Crystal record: Fe3WB4 (Pc)

Fe3WB4 was built from WB (I41/amd) by replacing 75% of the W by Fe in an ordered pattern.

VASP relaxed the cell in r2SCAN, with PBE PAW potentials (B, Fe, W_sv), a 520 eV cutoff, Gaussian smearing of 0.1 eV. A copy was also relaxed with PBEsol (VASP) and the machine-learned potential MACE-MPA-0.

Computing times, on virtual CPUs of a shared Intel Xeon server
Method | k-points | One run
r2SCAN (VASP) | 7×7×7 | not given
PBEsol (VASP) | 7×7×7 | not given
MACE-MPA-0 | n/a | under 1 s on 1 CPU
PBEsol+DMFT (w2dynamics) | 8×8×4 | 11 min on 16 CPUs
One run is the wall time to compute the 16-atom cell from scratch, at fixed geometry with those k-points, plus any analysis of its bands, orbitals and charges, which differs between methods. DMFT's k-points and times are for primitive cells, which can have fewer atoms, and one run covers its bands and all the iterations of its loop.

r2SCAN tends to overstate a metal's moments. The spins were started parallel, and another order may lie lower.

The crystal is monoclinic (Pc). Its primitive cell in extended XYZ format, in Å:
16
Lattice="-2.9938 2.9938 0 -2.9923 -2.9923 0.007 1.4869 1.4869 7.9014" pbc="T T T"
B -1.502 1.46 5.394
B -1.501 -1.482 5.408
B -2.999 1.495 6.42
B -0.009 1.482 6.416
B -2.975 1.497 1.454
B -3.025 -1.497 1.447
B -2.992 2.993 2.466
B -3.003 -0.003 2.469
Fe -1.505 1.493 3.138
Fe -4.485 -0.004 0.857
Fe -1.496 0.007 0.85
Fe -1.505 -0.012 7.092
Fe -0.01 0 4.804
Fe -2.991 -0.004 4.805
W -1.509 -1.488 3.15
W -1.494 2.976 7.097

Formation energy (eV/atom): r2SCAN gives −0.224, PBEsol gives −0.363, MACE-MPA-0 gives −0.277
Spin moment per atom (μB): r2SCAN gives 0.79, PBEsol gives 0.51
Volume per atom (Å³): r2SCAN gives 8.85, PBEsol gives 8.55, MACE-MPA-0 gives 8.60
Bulk modulus (GPa): MACE-MPA-0 gives 225

It has no band gap in r2SCAN, and the states at the Fermi level are mainly Fe d. Dynamical mean-field theory (PBEsol+DMFT in w2dynamics; U = 6.6 eV and J = 0.82 eV on Fe d) describes the paramagnet at 600 K. Such results depend on U and J. The paramagnet is a metal whose quasiparticles are damped, so its mass enhancement is rough. It has a mass enhancement of 2.8 and unscreened d moments of up to 1.2 μB.

At 0 K, MACE-MPA-0 finds no imaginary vibration in a supercell of 64 atoms. Its r2SCAN energy of mixing from WB and FeB in the I41/amd structure is +60 meV/atom.